Crystal record: WMoSi (Pmmn)

The starting structure is that of W2C (Pnnm), with half of the W replaced by Mo and C replaced by Si in one ordered arrangement.

Our DFT code relaxed the cell in r2SCAN, with our DFT code's soft PAW datasets, plane waves to 500 eV, Gaussian smearing of 0.1 eV. A copy was also relaxed with PBEsol (our DFT code).

Computing times, on virtual CPUs of a shared AMD EPYC server
Method | k-points | One run
r2SCAN (our DFT code) | 12×6×9 | 68 s on 1 CPU
PBEsol (our DFT code) | 12×6×9 | 49 s on 1 CPU
mBEEF (VASP) | 12×6×9 | not given
SCAN (VASP) | 12×6×9 | not given
HSE06 (our DFT code) | 10×5×7 | 52 s on 4 CPUs
HISS+SOC (our DFT code) | 10×5×7 | 3 min on 12 CPUs
PBEsol+DMFT (w2dynamics) | 12×8×6 | not given
One run is the wall time to compute the 6-atom cell from scratch, at fixed geometry with those k-points, plus any analysis of its bands, orbitals and charges, which differs between methods. DMFT's k-points and times are for primitive cells, which can have fewer atoms, and one run covers its bands and all the iterations of its loop.

The plasma energy is the unscreened one, from the bands' slopes on the Fermi surface, which was sampled on a fine grid of its own, and not on the k-mesh. It is not the plasmon's energy, which is shifted by transitions between bands. Among metals that have been measured, Drude fits to optical data mostly come within 10% of such values for simple and noble metals. They are up to about 40% lower for transition metals and their compounds, and lower still for strongly correlated ones. The mean over directions is a root mean square. Spin-orbit coupling can matter with W: in tests on metals with 5d elements, it lowered the plasma energy by 5% typically and 17% at most. The resistivity is only the part that phonons cause in a perfect, ordered crystal, by the Boltzmann equation with harmonic phonons and no thermal expansion. In tests, half of 74 compounds measured 1.1 to 2 times r2SCAN's value, or 1.2 to 2.1 times PBEsol's, in part from their defects. A quarter measured more, carbides often several times as much, and a few about a third less than was computed. Spin-orbit coupling is left out, and can matter with W: in tests with Ta, W, Re, Ir and Pt, leaving it out put the resistivity 4 to 36% low. The mean over directions is the inverse of the mean conductivity, and is near a polycrystal's value.

Orthorhombic, Pmmn (No. 59, origin choice 1), with a = 3.163 Å, b = 4.184 Å, c = 6.736 Å
Si 2b (0, 1/2, 0.210)
Mo 2b (1/2, 0, 0.154)
W 2a (0, 0, 0.490)

At 0 K, r2SCAN finds no imaginary vibration in a supercell of 144 atoms.

Formation energy (eV/atom): r2SCAN gives −0.204, PBEsol gives −0.254
Volume per atom (Å³): r2SCAN gives 14.86, PBEsol gives 14.68
Resistivity from phonons at 300 K (mean over directions), in μΩ cm: r2SCAN gives 24.9, PBEsol gives 25.5
Drude plasma energy (mean over directions), in eV: r2SCAN gives 4.06, PBEsol gives 4.01

It has no band gap in r2SCAN, and the states at the Fermi level are mainly Mo d and W d. It has none in HSE06 or HISS+SOC either. Dynamical mean-field theory (PBEsol+DMFT in w2dynamics; U = 3.2 eV and J = 0.53 eV on Mo d) describes the paramagnet at 600 K. Such results depend on U and J. The paramagnet is a Fermi liquid. It has a mass enhancement of 1.1 and no large unscreened d moment.